Magnetic moments of Cu2Mn3NbO8 (P63mc)

The starting structure is that of Li2V3NbO8 (P63mc), with V replaced by Mn, and Li replaced by Cu.

VASP relaxed the atoms and the lattice in PBE+U, with PBE PAW potentials (O, Mn_pv, Cu, Nb_pv), a 520 eV cutoff, Gaussian smearing of 0.05 eV, U = 3.9 eV on Mn d and 4×4×2 k-points along the computed cell's own vectors. r2SCAN was run once at that geometry, with no U, from the same starting spins. The spins are collinear and spin–orbit coupling is left out, so no moment has an orbital part. An atom's moment is the part within a sphere round it, so the atoms' moments needn't add up to the cell's. In a test, such moments on V to Ni lay typically 0.2 to 0.4 μB from measured ordered moments. In a test, a search of spin orders like the one below ended with antiparallel spins for three in four known antiferromagnets, and with parallel ones for seven in eight ferromagnets.

Computing times, on virtual CPUs of a shared Intel Xeon server
Method | k-points | Work | Runs | Total CPU time
PBE+U (VASP) | 4×4×2 | 1 cell of 28 atoms, relaxed | 6 | 6.2 h
r2SCAN (VASP) | 4×4×2 | 1 cell of 28 atoms, fixed geometry | 1 | 70 min
A total includes any relaxation, mostly from another method's geometry, and further runs for band edges, spin states, other properties or references, whose cells and meshes can differ.

A machine-learned potential finds that the relaxed structure, once disturbed, distorts and gains about 6 meV per atom or more. In a metal, r2SCAN tends to overstate moments. The PBE+U formation energy is against the pure elements, each relaxed by the same method but with no U on Mn. It includes the fitted corrections of Wang et al. (2021) that the Materials Project uses: −0.687 eV for each O and −1.668 eV for each Mn. In a test on known compounds, such values lay typically 0.05 eV per atom from measured enthalpies, and over 0.18 in one case of ten. It doesn't show whether the crystal is stable against other compounds.

The crystal is hexagonal (P63mc). Its 28-atom cell in fractional coordinates:
a, b, c = 6.094, 6.094, 10.013 Å; α, β, γ = 90°, 90°, 120°
O 0.83 0.6599 0.0895
O 0.5168 0.4832 0.8493
O 0.6667 0.3333 0.6125
O 0 0 0.7978
O 0 0 0.2978
O 0.3401 0.17 0.0895
O 0.9664 0.4832 0.8493
O 0.5168 0.0336 0.8493
O 0.17 0.83 0.5895
O 0.83 0.17 0.0895
O 0.4832 0.9664 0.3493
O 0.0336 0.5168 0.3493
O 0.3333 0.6667 0.1125
O 0.6599 0.83 0.5895
O 0.4832 0.5168 0.3493
O 0.17 0.3401 0.5895
Mn 0.8291 0.6583 0.7145
Mn 0.3417 0.1709 0.7145
Mn 0.8291 0.1709 0.7145
Mn 0.1709 0.8291 0.2145
Mn 0.6583 0.8291 0.2145
Mn 0.1709 0.3417 0.2145
Cu 0.6667 0.3333 0.4056
Cu 0 0 0.4835
Cu 0 0 0.9835
Cu 0.3333 0.6667 0.9056
Nb 0.6667 0.3333 0.9949
Nb 0.3333 0.6667 0.4949

Spin moments in μB, in the same order of atoms:
PBE+U: −0.01 −0.05 −0.16 −0.14 −0.14 −0.01 −0.05 −0.05 −0.01 −0.01 −0.05 −0.05 −0.16 −0.01 −0.05 −0.01 4.20 4.20 4.20 4.20 4.20 4.20 −0.44 −0.22 −0.22 −0.44 0.16 0.16
r2SCAN: 0.02 0.01 −0.08 −0.08 −0.08 0.02 0.01 0.01 0.02 0.02 0.01 0.01 −0.08 0.02 0.01 0.02 4.00 4.00 4.00 4.00 4.00 4.00 −0.38 −0.16 −0.16 −0.38 0.20 0.20

Net spin moment of the 28-atom cell: PBE+U gives 24.00 μB, r2SCAN gives 23.99 μB
Formation energy: PBE+U gives −1.929 eV/atom
Volume: PBE+U gives 11.50 Å³ per atom

In PBE+U the state given has antiparallel spins that don't cancel, and no gap or one of under 0.1 eV. Its spins started with sizes of 5 μB on Mn, 1 μB on Cu and 0.6 μB on Nb. The crystal was first relaxed from a start with parallel spins, and two other patterns of signs were then tried at that geometry. The first state is the one given. The nearest other had antiparallel spins that don't cancel, with a net moment of 7.88 μB for this cell, and lay 30 meV per atom of Cu or Mn above it. An order that wasn't tried may lie lower. The relaxation kept the symmetry of the atoms and their starting spins. Any distortions of under 0.02 Å were then averaged out.